Relaxed structures: VSn

The crystal structure of VSn was changed from P6/mmm to I4/mmm, CuPt type or P213. The composition was held, and the atoms and the lattice relaxed within each structure's symmetry.

VSn (P6/mmm), relaxed in LDA (VASP):
{"group": "P6/mmm", "cell": {"a": 5.352, "c": 4.541}, "sites": [["Sn", "1a", 0, 0, 0], ["Sn", "2d", "1/3", "2/3", 0.5], ["V", "3f", 0, 0.5, 0]]}

VSn (P6/mmm), relaxed in vdW-DF3-opt2 (Quantum ESPRESSO):
{"group": "P6/mmm", "cell": {"a": 5.427, "c": 4.606}, "sites": [["Sn", "1a", 0, 0, 0], ["Sn", "2d", "1/3", "2/3", 0.5], ["V", "3f", 0, 0.5, 0]]}

VSn (P6/mmm), relaxed in LAK (VASP):
{"group": "P6/mmm", "cell": {"a": 5.512, "c": 4.698}, "sites": [["Sn", "1a", 0, 0, 0], ["Sn", "2d", "1/3", "2/3", 0.5], ["V", "3f", 0, 0.5, 0]]}

VSn (I4/mmm), relaxed in LDA (VASP):
{"group": "I4/mmm", "cell": {"a": 3.14, "c": 14.715}, "sites": [["Sn", "4e", 0, 0, 0.404], ["V", "4e", 0, 0, 0.2121]]}

VSn (I4/mmm), relaxed in vdW-DF3-opt2 (Quantum ESPRESSO):
{"group": "I4/mmm", "cell": {"a": 3.184, "c": 14.953}, "sites": [["Sn", "4e", 0, 0, 0.404], ["V", "4e", 0, 0, 0.212]]}

VSn (I4/mmm), relaxed in LAK (VASP):
{"group": "I4/mmm", "cell": {"a": 3.249, "c": 15.118}, "sites": [["Sn", "4e", 0, 0, 0.4028], ["V", "4e", 0, 0, 0.2109]]}

VSn (R-3m), unstable to distortion according to a learned potential, relaxed in r2SCAN (our DFT code):
{"group": "R-3m", "cell": {"a": 3.046, "c": 13.36}, "sites": [["Sn", "3b", 0, 0, 0.5], ["V", "3a", 0, 0, 0]]}

VSn (R-3m), unstable to distortion according to a learned potential, relaxed in PBEsol (our DFT code):
{"group": "R-3m", "cell": {"a": 3.039, "c": 13.151}, "sites": [["Sn", "3b", 0, 0, 0.5], ["V", "3a", 0, 0, 0]]}

VSn (R-3m), unstable to distortion according to a learned potential, relaxed in LDA (VASP):
{"group": "R-3m", "cell": {"a": 3.023, "c": 12.966}, "sites": [["Sn", "3b", 0, 0, 0.5], ["V", "3a", 0, 0, 0]]}

VSn (R-3m), unstable to distortion according to a learned potential, relaxed in vdW-DF3-opt2 (Quantum ESPRESSO):
{"group": "R-3m", "cell": {"a": 3.061, "c": 13.217}, "sites": [["Sn", "3b", 0, 0, 0.5], ["V", "3a", 0, 0, 0]]}

VSn (R-3m), unstable to distortion according to a learned potential, relaxed in LAK (VASP):
{"group": "R-3m", "cell": {"a": 3.076, "c": 13.604}, "sites": [["Sn", "3b", 0, 0, 0.5], ["V", "3a", 0, 0, 0]]}

VSn (P213), relaxed in LDA (VASP):
{"group": "P2_13", "cell": {"a": 5.132}, "sites": [["Sn", "4a", 0.0952, 0.5952, 0.9048], ["V", "4a", 0.1102, 0.1102, 0.1102]]}

VSn (P213), relaxed in vdW-DF3-opt2 (Quantum ESPRESSO):
{"group": "P2_13", "cell": {"a": 5.206}, "sites": [["Sn", "4a", 0.0951, 0.5951, 0.9049], ["V", "4a", 0.1106, 0.1106, 0.1106]]}

VSn (P213), relaxed in LAK (VASP):
{"group": "P2_13", "cell": {"a": 5.273}, "sites": [["Sn", "4a", 0.0954, 0.5954, 0.9046], ["V", "4a", 0.1109, 0.1109, 0.1109]]}
